Relaxed structures: SnSi2Ge3

Films of SnSi2Ge3 with (100) faces were cut to different thicknesses. Hydrogen caps every broken bond. Indices refer to the conventional cell of the ordered crystal (Pmn21). The in-plane lattice was held at the bulk's, and all atoms relaxed.

The (100) surface of SnSi2Ge3 (Pmn21), 4.1 Å film, hydrogen-capped, relaxed in PBE (VASP):
24
Lattice="12.2916 0 0 0 5.792 0 0 0 17.8322" pbc="T T F"
H 9.155 3.805 6.229
H 6.885 0.521 6.615
H 11.519 0.537 6.591
H 5.099 3.739 6.821
H 1.109 3.816 6.773
H 3.112 0.7 6.872
Sn 9.19 2.895 7.703
Ge 11.394 1.439 7.846
Ge 7.011 1.4 7.886
Ge 1.084 2.888 8.017
Si 5.096 2.855 8.036
Si 3.11 1.593 8.082
Si 9.181 4.489 9.75
Si 7.196 5.751 9.797
Ge 11.208 5.784 9.816
Ge 5.281 4.296 9.946
Ge 0.898 4.335 9.986
Sn 3.101 5.791 10.129
H 7.192 0.843 11.012
H 9.18 3.596 10.96
H 11.183 0.92 11.059
H 0.772 3.433 11.242
H 5.407 3.417 11.217
H 3.137 0.909 11.603

The (100) surface of SnSi2Ge3 (Pmn21), 6.2 Å film, hydrogen-capped, relaxed in PBE (VASP):
30
Lattice="12.2916 0 0 0 5.792 0 0 0 19.8863" pbc="T T F"
H 9.133 3.839 6.404
H 3.137 0.794 6.622
H 6.998 0.467 6.731
H 11.38 0.491 6.686
H 0.964 3.803 6.691
H 5.263 3.743 6.774
Ge 11.364 1.418 7.933
Si 3.12 1.621 7.877
Ge 1.062 2.873 7.932
Sn 9.179 2.913 7.871
Ge 7.023 1.37 7.993
Si 5.124 2.855 7.978
Sn 3.103 0.046 9.943
Ge 5.237 4.247 9.943
Ge 0.947 4.292 9.943
Si 9.177 4.5 9.943
Si 7.157 5.745 9.943
Ge 11.246 5.78 9.943
Ge 7.023 1.37 11.893
Si 5.124 2.855 11.908
Ge 11.364 1.418 11.953
Si 3.12 1.621 12.009
Ge 1.062 2.873 11.955
Sn 9.179 2.913 12.016
H 5.263 3.743 13.112
H 6.998 0.467 13.156
H 11.38 0.491 13.2
H 0.964 3.803 13.195
H 3.137 0.794 13.264
H 9.133 3.839 13.483

The (100) surface of SnSi2Ge3 (Pmn21), 8.2 Å film, hydrogen-capped, relaxed in PBE (VASP):
36
Lattice="12.2916 0 0 0 5.792 0 0 0 21.9404" pbc="T T F"
H 9.117 3.782 6.328
H 3.153 0.804 6.634
H 6.949 0.461 6.744
H 11.416 0.498 6.671
H 0.988 3.822 6.718
H 5.253 3.774 6.826
Sn 9.173 2.897 7.821
Ge 11.376 1.424 7.919
Si 3.126 1.622 7.895
Ge 7.008 1.371 8.002
Ge 1.072 2.878 7.95
Si 5.12 2.865 8.017
Si 9.174 4.502 9.879
Ge 11.244 5.775 9.926
Sn 3.107 0.051 9.968
Ge 5.241 4.239 9.999
Ge 0.949 4.289 9.973
Si 7.158 5.746 9.952
Ge 7.05 1.343 11.941
Ge 11.343 1.393 11.968
Ge 1.047 2.879 12.014
Si 5.134 2.85 11.988
Sn 9.185 2.947 11.972
Si 3.118 1.606 12.062
Ge 5.284 4.267 13.939
Si 7.172 5.761 13.923
Ge 0.916 4.32 14.021
Si 9.166 4.518 14.045
Ge 11.219 5.774 13.99
Sn 3.118 0.001 14.119
H 7.038 0.878 15.114
H 11.303 0.926 15.223
H 5.343 3.357 15.196
H 0.875 3.394 15.27
H 9.139 3.7 15.307
H 3.174 0.886 15.613
